Relaxed structures: Zn4SSe2Te

Hydrostatic pressure was applied to Zn4SSe2Te. The atoms and the lattice relaxed at each pressure.

Zn4SSe2Te (Pmm2), relaxed in PBEsol (VASP):
{"group": "Pmm2", "cell": {"a": 4.018, "b": 8.05, "c": 5.646}, "sites": [["S", "1b", 0, 0.5, 0.7495], ["Se", "2h", 0.5, 0.2634, 0.2509], ["Te", "1a", 0, 0, 0.7517], ["Zn", "1c", 0.5, 0, 0.4658], ["Zn", "1d", 0.5, 0.5, 0.5266], ["Zn", "2g", 0, 0.2718, 0.0024]]}

Zn4SSe2Te (Pmm2), relaxed in LDA (GPAW):
{"group": "Pmm2", "cell": {"a": 3.959, "b": 7.932, "c": 5.563}, "sites": [["S", "1b", 0, 0.5, 0.7494], ["Se", "2h", 0.5, 0.2634, 0.2509], ["Te", "1a", 0, 0, 0.7516], ["Zn", "1c", 0.5, 0, 0.466], ["Zn", "1d", 0.5, 0.5, 0.5267], ["Zn", "2g", 0, 0.2716, 0.0023]]}

Zn4SSe2Te (Pmm2), relaxed in WC (SIESTA):
{"group": "Pmm2", "cell": {"a": 4.051, "b": 8.13, "c": 5.679}, "sites": [["S", "1b", 0, 0.5, 0.7489], ["Se", "2h", 0.5, 0.2646, 0.2511], ["Te", "1a", 0, 0, 0.7525], ["Zn", "1c", 0.5, 0, 0.4623], ["Zn", "1d", 0.5, 0.5, 0.5294], ["Zn", "2g", 0, 0.2734, 0.0024]]}

Zn4SSe2Te (Pmm2), at 1 GPa, relaxed in PBEsol (VASP):
{"group": "Pmm2", "cell": {"a": 3.998, "b": 8.011, "c": 5.616}, "sites": [["S", "1b", 0, 0.5, 0.7491], ["Se", "2h", 0.5, 0.2637, 0.2509], ["Te", "1a", 0, 0, 0.7518], ["Zn", "1c", 0.5, 0, 0.4651], ["Zn", "1d", 0.5, 0.5, 0.5272], ["Zn", "2g", 0, 0.2719, 0.0024]]}

Zn4SSe2Te (Pmm2), at 1 GPa, relaxed in LDA (GPAW):
{"group": "Pmm2", "cell": {"a": 3.941, "b": 7.896, "c": 5.536}, "sites": [["S", "1b", 0, 0.5, 0.7492], ["Se", "2h", 0.5, 0.2636, 0.251], ["Te", "1a", 0, 0, 0.7517], ["Zn", "1c", 0.5, 0, 0.4652], ["Zn", "1d", 0.5, 0.5, 0.5273], ["Zn", "2g", 0, 0.2715, 0.0024]]}

Zn4SSe2Te (Pmm2), at 1 GPa, relaxed in WC (SIESTA):
{"group": "Pmm2", "cell": {"a": 4.03, "b": 8.09, "c": 5.648}, "sites": [["S", "1b", 0, 0.5, 0.7486], ["Se", "2h", 0.5, 0.2649, 0.2512], ["Te", "1a", 0, 0, 0.7527], ["Zn", "1c", 0.5, 0, 0.4618], ["Zn", "1d", 0.5, 0.5, 0.5295], ["Zn", "2g", 0, 0.2736, 0.0025]]}

Zn4SSe2Te (Pmm2), at 2 GPa, relaxed in PBEsol (VASP):
{"group": "Pmm2", "cell": {"a": 3.98, "b": 7.975, "c": 5.588}, "sites": [["S", "1b", 0, 0.5, 0.7489], ["Se", "2h", 0.5, 0.2639, 0.251], ["Te", "1a", 0, 0, 0.752], ["Zn", "1c", 0.5, 0, 0.4645], ["Zn", "1d", 0.5, 0.5, 0.5278], ["Zn", "2g", 0, 0.272, 0.0025]]}

Zn4SSe2Te (Pmm2), at 2 GPa, relaxed in LDA (GPAW):
{"group": "Pmm2", "cell": {"a": 3.925, "b": 7.865, "c": 5.512}, "sites": [["S", "1b", 0, 0.5, 0.749], ["Se", "2h", 0.5, 0.2638, 0.251], ["Te", "1a", 0, 0, 0.7518], ["Zn", "1c", 0.5, 0, 0.4647], ["Zn", "1d", 0.5, 0.5, 0.5277], ["Zn", "2g", 0, 0.2716, 0.0024]]}

Zn4SSe2Te (Pmm2), at 2 GPa, relaxed in WC (SIESTA):
{"group": "Pmm2", "cell": {"a": 4.012, "b": 8.055, "c": 5.617}, "sites": [["S", "1b", 0, 0.5, 0.7484], ["Se", "2h", 0.5, 0.2653, 0.2513], ["Te", "1a", 0, 0, 0.7528], ["Zn", "1c", 0.5, 0, 0.4609], ["Zn", "1d", 0.5, 0.5, 0.5306], ["Zn", "2g", 0, 0.2736, 0.0023]]}

Zn4SSe2Te (Pmm2), at 4 GPa, relaxed in PBEsol (VASP):
{"group": "Pmm2", "cell": {"a": 3.946, "b": 7.908, "c": 5.536}, "sites": [["S", "1b", 0, 0.5, 0.7484], ["Se", "2h", 0.5, 0.2643, 0.2511], ["Te", "1a", 0, 0, 0.7522], ["Zn", "1c", 0.5, 0, 0.4633], ["Zn", "1d", 0.5, 0.5, 0.5288], ["Zn", "2g", 0, 0.2721, 0.0026]]}

Zn4SSe2Te (Pmm2), at 4 GPa, relaxed in LDA (GPAW):
{"group": "Pmm2", "cell": {"a": 3.894, "b": 7.805, "c": 5.465}, "sites": [["S", "1b", 0, 0.5, 0.7486], ["Se", "2h", 0.5, 0.2642, 0.2511], ["Te", "1a", 0, 0, 0.752], ["Zn", "1c", 0.5, 0, 0.4636], ["Zn", "1d", 0.5, 0.5, 0.5286], ["Zn", "2g", 0, 0.2717, 0.0024]]}

Zn4SSe2Te (Pmm2), at 4 GPa, relaxed in WC (SIESTA):
{"group": "Pmm2", "cell": {"a": 3.977, "b": 7.993, "c": 5.566}, "sites": [["S", "1b", 0, 0.5, 0.7481], ["Se", "2h", 0.5, 0.2655, 0.2516], ["Te", "1a", 0, 0, 0.753], ["Zn", "1c", 0.5, 0, 0.4598], ["Zn", "1d", 0.5, 0.5, 0.5311], ["Zn", "2g", 0, 0.2733, 0.0024]]}
